Relaxed structures: V2Mo2Ge3Si5

In V2Mo2Ge3Si5, every V atom was replaced by Nb, Ta or W. Each began in the structure of V2Mo2Ge3Si5, and the atoms and the lattice relaxed within its symmetry.

V2Mo2Ge3Si5 (Amm2), relaxed in PBE (CP2K):
{"group": "Amm2", "cell": {"a": 9.17, "b": 4.584, "c": 8.001}, "sites": [["Ge", "2a", 0, 0, 0.6699], ["Ge", "2b", 0.5, 0, 0.3308], ["Ge", "2b", 0.5, 0, 0.6666], ["Mo", "4c", 0.247, 0, 0.4979], ["Si", "2a", 0, 0, 0.3338], ["Si", "4c", 0.2449, 0, 0.1605], ["Si", "4c", 0.2501, 0, 0.8411], ["V", "2a", 0, 0, 0.0002], ["V", "2b", 0.5, 0, 0.9997]]}

Nb2Mo2Ge3Si5 (Amm2), relaxed in PBE (CP2K):
{"group": "Amm2", "cell": {"a": 9.353, "b": 4.677, "c": 8.21}, "sites": [["Ge", "2a", 0, 0, 0.6682], ["Ge", "2b", 0.5, 0, 0.3326], ["Ge", "2b", 0.5, 0, 0.6661], ["Mo", "4c", 0.247, 0, 0.4976], ["Nb", "2a", 0, 0, 0.9998], ["Nb", "2b", 0.5, 0, 0.0001], ["Si", "2a", 0, 0, 0.3345], ["Si", "4c", 0.2464, 0, 0.163], ["Si", "4c", 0.2501, 0, 0.8386]]}

Ta2Mo2Ge3Si5 (Amm2), relaxed in PBE (CP2K):
{"group": "Amm2", "cell": {"a": 9.34, "b": 4.675, "c": 8.18}, "sites": [["Ge", "2a", 0, 0, 0.6684], ["Ge", "2b", 0.5, 0, 0.3326], ["Ge", "2b", 0.5, 0, 0.6663], ["Mo", "4c", 0.2468, 0, 0.4977], ["Si", "2a", 0, 0, 0.3341], ["Si", "4c", 0.2466, 0, 0.1628], ["Si", "4c", 0.2501, 0, 0.8388], ["Ta", "2a", 0, 0, 0.9998], ["Ta", "2b", 0.5, 0, 0.0001]]}

W2Mo2Ge3Si5 (Amm2), relaxed in PBEsol (VASP):
{"group": "Amm2", "cell": {"a": 9.159, "b": 4.584, "c": 7.959}, "sites": [["Ge", "2a", 0, 0, 0.6666], ["Ge", "2b", 0.5, 0, 0.3335], ["Ge", "2b", 0.5, 0, 0.6648], ["Mo", "4c", 0.2479, 0, 0.4979], ["Si", "2a", 0, 0, 0.3361], ["Si", "4c", 0.2467, 0, 0.163], ["Si", "4c", 0.2501, 0, 0.8383], ["W", "2a", 0, 0, 0.0007], ["W", "2b", 0.5, 0, 0.9998]]}

W2Mo2Ge3Si5 (Amm2), relaxed in PBE (CP2K):
{"group": "Amm2", "cell": {"a": 9.257, "b": 4.63, "c": 8.033}, "sites": [["Ge", "2a", 0, 0, 0.6673], ["Ge", "2b", 0.5, 0, 0.3332], ["Ge", "2b", 0.5, 0, 0.6647], ["Mo", "4c", 0.2473, 0, 0.4975], ["Si", "2a", 0, 0, 0.3362], ["Si", "4c", 0.2461, 0, 0.1623], ["Si", "4c", 0.2499, 0, 0.8394], ["W", "2a", 0, 0, 0.0006], ["W", "2b", 0.5, 0, 0.9997]]}

Ta2Mo2Ge3Si5 (Amm2), held on the lattice of V2Mo2Ge3Si5, relaxed in r2SCAN (VASP):
{"group": "Amm2", "cell": {"a": 9.093, "b": 4.553, "c": 7.922}, "sites": [["Ge", "2a", 0, 0, 0.6682], ["Ge", "2b", 0.5, 0, 0.3322], ["Ge", "2b", 0.5, 0, 0.6671], ["Mo", "4c", 0.2477, 0, 0.4984], ["Si", "2a", 0, 0, 0.3331], ["Si", "4c", 0.2471, 0, 0.1648], ["Si", "4c", 0.2502, 0, 0.8364], ["Ta", "2a", 0, 0, 0], ["Ta", "2b", 0.5, 0, 0.0003]]}

Ta2Mo2Ge3Si5 (Amm2), held on the lattice of V2Mo2Ge3Si5, relaxed in PBEsol (VASP):
{"group": "Amm2", "cell": {"a": 9.055, "b": 4.533, "c": 7.922}, "sites": [["Ge", "2a", 0, 0, 0.6682], ["Ge", "2b", 0.5, 0, 0.3323], ["Ge", "2b", 0.5, 0, 0.667], ["Mo", "4c", 0.2479, 0, 0.4984], ["Si", "2a", 0, 0, 0.3332], ["Si", "4c", 0.2473, 0, 0.165], ["Si", "4c", 0.2502, 0, 0.8361], ["Ta", "2a", 0, 0, 0], ["Ta", "2b", 0.5, 0, 0.0003]]}

Ta2Mo2Ge3Si5 (Amm2), held on the lattice of V2Mo2Ge3Si5, relaxed in PBE (CP2K):
{"group": "Amm2", "cell": {"a": 9.17, "b": 4.584, "c": 8.001}, "sites": [["Ge", "2a", 0, 0, 0.6688], ["Ge", "2b", 0.5, 0, 0.332], ["Ge", "2b", 0.5, 0, 0.6671], ["Mo", "4c", 0.2472, 0, 0.4981], ["Si", "2a", 0, 0, 0.3331], ["Si", "4c", 0.2468, 0, 0.1642], ["Si", "4c", 0.2501, 0, 0.8372], ["Ta", "2a", 0, 0, 0.9999], ["Ta", "2b", 0.5, 0, 0.0002]]}
